Ta5W3N6 (C2/m)

This crystal was built from Nb4N3 (I4/mmm) by replacing 62.5% of the Nb by Ta in an ordered pattern, then replacing Nb by W.

Method
The geometry is from r2SCAN (500 eV cutoff) under symmetry constraints. Values from the hybrid HSE06, PBEsol and the hybrid HSE12+SOC follow a separate relaxation.

Computing times, on virtual CPUs of a shared AMD EPYC server
Method | k-points | One run
r2SCAN | 6×6×5 | 73 s on 1 CPU
PBEsol | 6×6×5 | 50 s on 1 CPU
r2SCAN+SOC | 6×6×5 | 80 s on 2 CPUs
HSE06 | 6×6×5 | 1.9 min on 6 CPUs
HSE12+SOC | 6×6×5 | 6.5 min on 16 CPUs
One run is the wall time to compute the 14-atom cell from scratch, at fixed geometry with those k-points, plus any analysis of its bands, orbitals and charges, which differs between methods.

A machine-learned potential finds that this structure, once disturbed, distorts and gains at least 14 meV per atom. HSE06 tends to make a metal's bands too wide and its moments too large, so a GGA is often nearer to measurement. HSE12+SOC tends to make a metal's bands too wide and its moments too large, so a GGA is often nearer to measurement. HSE12 is a refit of the screened hybrid HSE06, with more exact exchange. The density of states is a broadened average over interpolated bands, and can be 20% or more from the value at the Fermi level itself.

Properties
Property | Method and value
Formation energy (eV/atom) | r2SCAN gives −0.710, HSE06 gives −0.658, PBEsol gives −0.788
Volume per atom (Å³) | r2SCAN gives 11.42, HSE06 gives 11.29, PBEsol gives 11.26, HSE12+SOC gives 11.25
Density of states within 0.4 eV of E_F (states/eV per atom) | r2SCAN gives 0.38, HSE06 gives 0.31, PBEsol gives 0.38, HSE12+SOC gives 0.28
Highest phonon at Γ (cm⁻¹) | PBEsol gives 698

It has no band gap in r2SCAN, and the states at the Fermi level are mainly W d and Ta d. It has none in HSE06 or HSE12+SOC either.

Stability
At 0 K, r2SCAN finds a vibration that is very soft or unstable.

Structure
Monoclinic, C2/m (No. 12), with a = 6.141 Å, b = 8.463 Å, c = 6.150 Å, β = 90.1°
N 4i (0.252, 0, 0.251), 4g (0, 0.251, 0), 4h (0, 0.250, 1/2)
Ta 2a (0, 0, 0), 8j (0.250, 0.268, 0.252)
W 2d (0, 1/2, 1/2), 2b (0, 1/2, 0), 2c (0, 0, 1/2)